Relaxed structures: SrPtSb

The amount of Sn in strained SrPtSb was varied, by putting it in place of one Sb atom in cells of 24 and 12 atoms. In each cell the atoms and the lattice normal to the strained plane relaxed.

SrPtSb (P-6m2), under +0.75% of biaxial strain in the (0001) plane (on the ordered crystal's own axes), relaxed in PBEsol:
{"group": "P-6m2", "cell": {"a": 4.545, "c": 4.395}, "sites": [["Pt", "1d", "1/3", "2/3", 0.5], ["Sb", "1f", "2/3", "1/3", 0.5], ["Sr", "1a", 0, 0, 0]]}

Sn substituting for Sb in SrPtSb (P-6m2), under +0.75% of biaxial strain in the (0001) plane (on the ordered crystal's own axes), 12.5% Sn, relaxed in PBEsol:
{"group": "P-6m2", "cell": {"a": 9.089, "c": 8.847}, "sites": [["Pt", "1e", "2/3", "1/3", 0], ["Pt", "1f", "2/3", "1/3", 0.5], ["Pt", "3j", 0.1666, 0.3332, 0], ["Pt", "3k", 0.1665, 0.3329, 0.5], ["Sb", "1a", 0, 0, 0], ["Sb", "3j", 0.5001, 0.0003, 0], ["Sb", "3k", 0.5001, 0.0003, 0.5], ["Sn", "1b", 0, 0, 0.5], ["Sr", "2h", "1/3", "2/3", 0.2482], ["Sr", "6n", 0.3369, 0.1685, 0.25]]}

Sn substituting for Sb in SrPtSb (P-6m2), under +0.75% of biaxial strain in the (0001) plane (on the ordered crystal's own axes), 25% Sn, relaxed in PBEsol:
12
Lattice="-4.5446 0 -4.3862 4.5446 0 -4.3862 0 -7.8715 4.3862" pbc="T T T"
Sb -0.002 -2.619 -6.579
Sr -2.272 -3.902 -4.403
Sr 2.272 -3.902 -4.369
Sr 0 -0.037 -4.386
Sb -2.272 -6.567 -2.193
Sn 2.272 -6.561 -2.193
Pt 0.003 -5.248 -2.193
Sb 0.002 -2.619 -2.193
Pt -2.272 -1.305 -2.193
Pt 2.272 -1.311 -2.193
Sr 0 -0.037 0
Pt -0.003 -5.248 2.193
